Computed properties of CoPtNi3Al3 (Amm2)

The starting structure is that of NiAl (Pm-3m), with 1/4 of the Al replaced by Pt and 1/4 of the Ni replaced by Co in one ordered arrangement.

Method
Our DFT code relaxed the cell in r2SCAN, with our DFT code's soft PAW datasets, plane waves to 500 eV, Gaussian smearing of 0.1 eV. A copy was also relaxed with the hybrid HSE06 (our DFT code).

Computing times, on virtual CPUs of a shared AMD EPYC server
Method | k-points | One run
r2SCAN (our DFT code) | 15×7×7 | 2.5 min on 1 CPU
r2SCAN (VASP) | 15×7×7 | not given
r2SCAN (our DFT code, second run) | 15×7×7 | 1.8 min on 1 CPU
HSE06 (our DFT code) | 12×6×6 | 3.5 min on 8 CPUs
One run is the wall time to compute the 8-atom cell from scratch, at fixed geometry with those k-points, plus any analysis of its bands, orbitals and charges, which differs between methods.

The properties listed below are for a state with no moment on Co or Ni. HSE06 tends to make a metal's bands too wide and its moments too large, so a GGA is often nearer to measurement. The density of states is a broadened average over interpolated bands, and can be 20% or more from the value at the Fermi level itself. The k-mesh alone can make changes of about 3% in the density of states, so its trend here is hardly resolved.

Structure
The crystal is orthorhombic (Amm2). Its primitive cell in extended XYZ format, in Å:
8
Lattice="0 -2.7844 0 -4.1788 0 4.1144 -4.1788 0 -4.1144" pbc="T T T"
Al -4.303 -1.392 2.026
Al -4.303 -1.392 -2.026
Al -1.967 -1.392 0
Co -8.317 0 0
Ni -2.245 0 -1.968
Ni -2.245 0 1.968
Ni -3.929 0 0
Pt -6.122 -1.392 0

Properties
Formation energy (eV/atom): r2SCAN gives −0.486, HSE06 gives −0.472
Volume per atom (Å³): r2SCAN gives 11.97, HSE06 gives 11.90
Density of states at E_F (states/eV per atom): r2SCAN gives 0.59, HSE06 gives 0.37

It has no band gap in r2SCAN, and the states at the Fermi level are mainly Ni d and Co d. It has none in HSE06 either. The machine-learned potential MACE-MPA-0 has no result, as it relaxes the parent to another structure. The force field EAM has no result, as it relaxes the parent to another structure.